GdAgAl (P21/m)

The starting structure is that of TmPdZn (Pnma), with Tm replaced by Gd, Pd replaced by Ag, and Zn replaced by Al.

Method
VASP relaxed the atoms and the lattice in PBE+U, with PBE PAW potentials (Al, Ag, Gd), a 520 eV cutoff, Gaussian smearing of 0.1 eV, U = 6 eV on Gd f and 6×4×2 k-points along the computed cell's own vectors. The spins are collinear and spin–orbit coupling is left out, so no moment has an orbital part. An atom's moment is the part within a sphere round it, so the atoms' moments needn't add up to the cell's. In a test, a search of spin orders like the one below ended with antiparallel spins for three in four known antiferromagnets, and with parallel ones for seven in eight ferromagnets.

Computing times, on virtual CPUs of a shared Intel Xeon server
Method | k-points | Work | Runs | Total CPU time
PBE+U (VASP) | 6×4×2 | 1 cell of 24 atoms, relaxed | 9 | 40 h
A total includes any relaxation, mostly from another method's geometry, and further runs for band edges, spin states, other properties or references, whose cells and meshes can differ.

The relaxed crystal lies within 0.1 Å of the higher symmetry Pnma. In a test of crystals so near a higher symmetry, about one in twenty had stopped over 1 meV per atom short of its minimum. The PBE+U formation energy is against the pure elements, each relaxed by the same method, and has no fitted corrections. In a test on known compounds, such values lay typically 0.05 eV per atom from measured enthalpies, and over 0.18 in one case of ten. It doesn't show whether the crystal is stable against other compounds.

Structure
The crystal is monoclinic (P21/m). Its 24-atom cell in JSON:
{"lattice_angstrom": [[0.0, -4.631, 0.0], [-7.3475, 0.0, 0.0084], [0.0178, 0.0, -15.6792]], "species": ["Al", "Al", "Al", "Al", "Al", "Al", "Al", "Al", "Ag", "Ag", "Ag", "Ag", "Ag", "Ag", "Ag", "Ag", "Gd", "Gd", "Gd", "Gd", "Gd", "Gd", "Gd", "Gd"], "fractional": [[0.75, 0.3088, 0.7075], [0.75, 0.8095, 0.5424], [0.25, 0.6912, 0.7925], [0.25, 0.1905, 0.9576], [0.75, 0.3088, 0.2075], [0.75, 0.8095, 0.0424], [0.25, 0.6912, 0.2925], [0.25, 0.1905, 0.4576], [0.75, 0.7002, 0.7069], [0.75, 0.2007, 0.543], [0.25, 0.2998, 0.7931], [0.25, 0.7993, 0.957], [0.75, 0.7002, 0.2069], [0.75, 0.2007, 0.043], [0.25, 0.2998, 0.2931], [0.25, 0.7993, 0.457], [0.75, 0.9937, 0.8518], [0.75, 0.4935, 0.8977], [0.25, 0.0063, 0.6482], [0.25, 0.5065, 0.6023], [0.75, 0.9937, 0.3518], [0.75, 0.4935, 0.3977], [0.25, 0.0063, 0.1482], [0.25, 0.5065, 0.1023]]}

Spin moments in μB, in the same order of atoms:
PBE+U: 0.00 0.00 0.00 0.00 0.00 0.00 0.00 0.00 0.01 0.01 0.01 0.01 −0.01 −0.01 −0.01 −0.01 6.98 6.97 6.98 6.97 −6.98 −6.97 −6.98 −6.97

Results
Property | Method and value
Net spin moment of the 24-atom cell | PBE+U gives 0.00 μB
Formation energy | PBE+U gives −0.386 eV/atom
Volume | PBE+U gives 22.23 Å³ per atom

In PBE+U the state given has antiparallel spins that cancel, and no gap or one of under 0.1 eV. Its spins started with sizes of 7 μB on Gd. The cell was doubled to hold this order. The crystal was first relaxed from a start with parallel spins, and two other patterns of signs were then tried at that geometry. The lower lay 3 meV per atom of Gd below the first state, so it was relaxed in its turn and is the one given. The first had parallel spins, with a net moment of 59.41 μB for this cell. So small a difference leaves the true order open. The relaxation kept the symmetry of the atoms and their starting spins. Any distortions of under 0.02 Å were then averaged out. The crystal started in the space group Pnma and ended in P21/m. That change may belong to this one state at 0 K, and need not be seen in a sample.